Relaxed structures: SrLaPSe

One point defect at a time was put into SrLaPSe: Se-on-P antisite; La-on-Sr antisite; Sr-on-La antisite. The perfect cell has 28 atoms. Its lattice was held, and the atoms relaxed.

A neutral Se-on-P antisite in SrLaPSe (R3m), 28-atom cell, relaxed in r2SCAN (VASP):
{"group": "R3", "cell": {"a": 11.54, "c": 21.531}, "sites": [["La", "3a", 0, 0, 0.4899], ["La", "9b", 0.0466, 0.2377, 0.1565], ["La", "9b", 0.1362, 0.7164, 0.492], ["P", "9b", 0.049, 0.2396, 0.4184], ["P", "9b", 0.1416, 0.7142, 0.7518], ["Se", "3a", 0, 0, 0.2434], ["Se", "3a", 0, 0, 0.7485], ["Se", "9b", 0.048, 0.2364, 0.9093], ["Se", "9b", 0.1443, 0.715, 0.2443], ["Sr", "3a", 0, 0, 0.0002], ["Sr", "9b", 0.0488, 0.2439, 0.6655], ["Sr", "9b", 0.1434, 0.7141, 0.0001]]}

A neutral Se-on-P antisite in SrLaPSe (R3m), 28-atom cell, relaxed in PBEsol (VASP):
{"group": "R3", "cell": {"a": 11.399, "c": 21.222}, "sites": [["La", "3a", 0, 0, 0.4902], ["La", "9b", 0.0467, 0.2376, 0.157], ["La", "9b", 0.1366, 0.7163, 0.4922], ["P", "9b", 0.0488, 0.2395, 0.4183], ["P", "9b", 0.1417, 0.7142, 0.7518], ["Se", "3a", 0, 0, 0.2433], ["Se", "3a", 0, 0, 0.7487], ["Se", "9b", 0.048, 0.2364, 0.909], ["Se", "9b", 0.1445, 0.7151, 0.2441], ["Sr", "3a", 0, 0, 0], ["Sr", "9b", 0.0488, 0.2437, 0.6654], ["Sr", "9b", 0.1433, 0.7141, 0]]}

A neutral La-on-Sr antisite in SrLaPSe (R3m), 28-atom cell, relaxed in r2SCAN (VASP):
{"group": "R3", "cell": {"a": 11.54, "c": 21.531}, "sites": [["La", "3a", 0, 0, 0.0029], ["La", "3a", 0, 0, 0.49], ["La", "9b", 0.0475, 0.2397, 0.1576], ["La", "9b", 0.1422, 0.7136, 0.4894], ["P", "3a", 0, 0, 0.7516], ["P", "9b", 0.0486, 0.2389, 0.4187], ["P", "9b", 0.1483, 0.7126, 0.7492], ["Se", "3a", 0, 0, 0.2434], ["Se", "9b", 0.0463, 0.2339, 0.9113], ["Se", "9b", 0.142, 0.7143, 0.2433], ["Sr", "9b", 0.0469, 0.2373, 0.6665], ["Sr", "9b", 0.144, 0.7147, 0]]}

A neutral La-on-Sr antisite in SrLaPSe (R3m), 28-atom cell, relaxed in PBEsol (VASP):
{"group": "R3", "cell": {"a": 11.399, "c": 21.222}, "sites": [["La", "3a", 0, 0, 0.0022], ["La", "3a", 0, 0, 0.4903], ["La", "9b", 0.0472, 0.2396, 0.158], ["La", "9b", 0.1419, 0.7133, 0.4898], ["P", "3a", 0, 0, 0.7516], ["P", "9b", 0.0487, 0.2389, 0.4187], ["P", "9b", 0.1483, 0.7124, 0.7493], ["Se", "3a", 0, 0, 0.2431], ["Se", "9b", 0.0461, 0.2335, 0.9111], ["Se", "9b", 0.1421, 0.7143, 0.2431], ["Sr", "9b", 0.0471, 0.2375, 0.6664], ["Sr", "9b", 0.144, 0.7149, 0.9998]]}

A neutral Sr-on-La antisite in SrLaPSe (R3m), 28-atom cell, spin-polarized, relaxed in r2SCAN (VASP):
{"group": "R3", "cell": {"a": 11.54, "c": 21.531}, "sites": [["La", "9b", 0.0478, 0.239, 0.4425], ["La", "9b", 0.1425, 0.715, 0.7757], ["P", "3a", 0, 0, 0.0374], ["P", "9b", 0.0491, 0.2456, 0.7024], ["P", "9b", 0.1426, 0.7134, 0.0376], ["Se", "3a", 0, 0, 0.5293], ["Se", "9b", 0.047, 0.2373, 0.1957], ["Se", "9b", 0.1391, 0.7156, 0.5303], ["Sr", "3a", 0, 0, 0.2855], ["Sr", "3a", 0, 0, 0.7792], ["Sr", "9b", 0.0492, 0.2377, 0.9511], ["Sr", "9b", 0.1444, 0.7146, 0.2861]]}

A neutral Sr-on-La antisite in SrLaPSe (R3m), 28-atom cell, spin-polarized, relaxed in PBEsol (VASP):
{"group": "R3", "cell": {"a": 11.399, "c": 21.222}, "sites": [["La", "9b", 0.0478, 0.2392, 0.3], ["La", "9b", 0.1427, 0.7152, 0.6331], ["P", "3a", 0, 0, 0.8948], ["P", "9b", 0.0492, 0.2457, 0.5595], ["P", "9b", 0.1427, 0.7134, 0.8948], ["Se", "3a", 0, 0, 0.3862], ["Se", "9b", 0.047, 0.2373, 0.0527], ["Se", "9b", 0.1389, 0.7157, 0.3874], ["Sr", "3a", 0, 0, 0.1424], ["Sr", "3a", 0, 0, 0.636], ["Sr", "9b", 0.0491, 0.2376, 0.8082], ["Sr", "9b", 0.1446, 0.7148, 0.1431]]}
